Relaxed structures: HfTiCo2Sb2

Films of HfTiCo2Sb2 with (11-20) faces were cut to different thicknesses. Each has the bulk's composition, and bare surfaces. Indices refer to the conventional cell of the ordered crystal (R3m). On the cubic axes of the simpler crystal in which Ti and Hf aren't told apart, (11-20) is of the type {110}. The in-plane lattice was held at the bulk's, and all atoms relaxed.

The (11-20) surface of HfTiCo2Sb2 (R3m), 4.2 Å film, relaxed in PBEsol:
12
Lattice="7.242 0 0 -2.4105 6.8235 0 0 0 15.0891" pbc="T T F"
Sb 1.213 1.69 6.26
Sb 3.602 5.146 6.283
Co 3.571 2.577 6.729
Hf -1.172 3.392 6.664
Co -1.161 5.967 6.658
Ti 1.203 6.817 6.803
Ti 2.408 3.405 8.286
Co 0.044 2.555 8.431
Co 2.365 5.989 8.36
Hf -2.378 6.804 8.425
Sb 4.807 1.734 8.806
Sb 0.007 5.102 8.829

The (11-20) surface of HfTiCo2Sb2 (R3m), 6.3 Å film, relaxed in PBEsol:
18
Lattice="7.242 0 0 -2.4105 6.8235 0 0 0 17.1782" pbc="T T F"
Sb 1.181 1.735 6.322
Sb 3.533 5.167 6.353
Hf 6.012 3.42 6.536
Co -1.118 5.961 6.617
Ti 3.569 0.029 6.668
Co 3.587 2.553 6.698
Sb 4.891 1.66 8.589
Co -0.017 2.574 8.589
Ti 2.525 3.352 8.589
Sb 0.112 5.034 8.589
Co 2.359 6.005 8.589
Hf -2.327 6.763 8.589
Ti 3.569 0.029 10.511
Co 3.587 2.553 10.48
Hf 6.012 3.42 10.643
Co -1.118 5.961 10.561
Sb 3.533 5.167 10.826
Sb 1.181 1.735 10.856

The (11-20) surface of HfTiCo2Sb2 (R3m), 8.4 Å film, relaxed in PBEsol:
24
Lattice="7.242 0 0 -2.4105 6.8235 0 0 0 19.2672" pbc="T T F"
Sb 1.178 1.743 6.29
Sb 3.524 5.168 6.331
Hf 6.005 3.428 6.584
Co -1.119 5.967 6.625
Ti 3.565 0.033 6.698
Co 3.572 2.564 6.738
Ti 2.464 3.372 8.516
Hf -2.36 6.788 8.51
Co 0.02 2.563 8.553
Sb 0.082 5.079 8.649
Co 2.386 5.978 8.56
Sb 4.845 1.67 8.668
Sb 1.287 1.667 10.618
Sb 3.64 5.082 10.599
Co 3.591 2.566 10.707
Co -1.185 5.974 10.714
Hf -1.154 3.377 10.757
Ti 1.259 6.784 10.751
Co 2.366 5.975 12.529
Co 0.087 2.555 12.643
Ti 2.359 3.445 12.57
Hf 7.21 0.016 12.683
Sb 4.729 1.756 12.937
Sb -0.028 5.154 12.977
